Crystal record: Al6PAs3Sb2 (P3m1)

Al6PAs3Sb2 was modelled from In6PAs3Sb2 (P3m1; itself made from InAs by substitution) by replacing In by Al.

PBE: plane-wave DFT, gave the structure
MACE-MPA-0: machine-learned potential, relaxed for itself
r2SCAN: meta-GGA DFT, relaxed for itself

Computing times, on virtual CPUs of a shared Intel Xeon (Granite Rapids) server
Method | k-points | One run
PBE | 10×10×2 | 1.7 min on 1 CPU
r2SCAN | 10×10×2 | 72 s on 1 CPU
MACE-MPA-0 | n/a | under 1 s on 1 CPU
One run is the wall time to compute the 12-atom cell from scratch, at fixed geometry with those k-points, plus any analysis of its bands, orbitals and charges, which differs between methods.

The density of states is a broadened average over interpolated bands, and can be 20% or more from the value at the Fermi level itself. PBE: This metal's shear constants change too much with the k-mesh or smearing to give. The formation energy's elemental references include orthorhombic P.

The crystal is trigonal, P3m1 (No. 156), with a = 3.759 Å, c = 19.561 Å. Its sites are P 1a (0, 0, 0.5040); As 1a (0, 0, 0.0041), 1b (1/3, 2/3, 0.6596), 1b (1/3, 2/3, 0.1641); Al 1b (1/3, 2/3, 0.9322), 1a (0, 0, 0.7309), 1c (2/3, 1/3, 0.5787), 1b (1/3, 2/3, 0.4380), 1a (0, 0, 0.2363), 1c (2/3, 1/3, 0.0842); Sb 1c (2/3, 1/3, 0.8317), 1c (2/3, 1/3, 0.3361).

Method | Formation energy (eV/atom) | Volume per atom (Å³) | Bulk modulus (GPa) | Density of states within 0.4 eV of E_F (states/eV per atom)
PBE | −0.156 | 19.94 | 74 | 0.33
MACE-MPA-0 | −0.149 | 19.61 | 69 | n/a
r2SCAN | −0.185 | 19.54 | n/a | 0.28

It has no band gap in PBE.

At 0 K, MACE-MPA-0 finds no imaginary vibration in a supercell of 48 atoms.